Crystal record: NbMoRuCu (F-43m)

NbMoRuCu was derived from NbMoRuNi (F-43m; itself made from TiRu2Al by substitution) by replacing Ni by Cu.

Method
PBEsol: plane-wave DFT (VASP), gave the structure
PET-OMat-S: machine-learned potential, relaxed for itself

Computing times, on virtual CPUs of a shared AMD EPYC server
Method | k-points | One run
PBEsol (VASP) | 11×11×11 | not given
r2SCAN (Quantum ESPRESSO) | 11×11×11 | 8.1 min on 8 CPUs
RPA@PBEsol (VASP) | n/a | not given
PET-OMat-S | n/a | under 1 s on 1 CPU
One run is the wall time to compute the 4-atom cell from scratch, at fixed geometry with those k-points, plus any analysis of its bands, orbitals and charges, which differs between methods. The RPA's time for a cell covers about twenty starts of its program, on the primitive cell and several k-meshes, which count as one run.

A machine-learned potential finds that this structure, once disturbed, distorts and gains at least 88 meV per atom. The Fermi velocity is from interpolated bands, which at times puts it 10 to 20% too low. The density of states is a broadened average over interpolated bands, and can be 20% or more from the value at the Fermi level itself.

Structure
data_NbMoRuCu
_symmetry_space_group_name_H-M 'F-43m'
_symmetry_Int_Tables_number 216
_cell_length_a 6.138
_cell_length_b 6.138
_cell_length_c 6.138
_cell_angle_alpha 90
_cell_angle_beta 90
_cell_angle_gamma 90
loop_
_atom_site_label
_atom_site_fract_x
_atom_site_fract_y
_atom_site_fract_z
Cu1 0 0 0
Nb1 0 0 0.5
Mo1 0.25 0.25 0.25
Ru1 0.25 0.25 0.75

Properties
Property | PBEsol | PET-OMat-S
Formation energy (eV/atom) | 0.193 | 0.203
Volume per atom (Å³) | 14.45 | 15.03
Bulk modulus (GPa) | n/a | 198
Density of states at E_F (states/eV per atom) | 1.30 | n/a
Mean Fermi velocity (10⁵ m/s) | 2.7 | n/a

It has no band gap in PBEsol, and the states at the Fermi level are mainly Mo d and Ru d.

Stability
At 0 K, PET-OMat-S finds it unstable, with imaginary vibration in a supercell of 32 atoms (down to 61i cm⁻¹). In PBEsol it is unstable against its elements. The RPA's numerical error is about 5 meV per atom in a crystal with a clear gap and 15 in one without (40 in a magnetic metal), or at times three times that, so it doesn't resolve smaller differences. In RPA@PBEsol (VASP), at the PBEsol geometry and so with some strain energy, this crystal's formation energy from the elements is 0.192 eV/atom.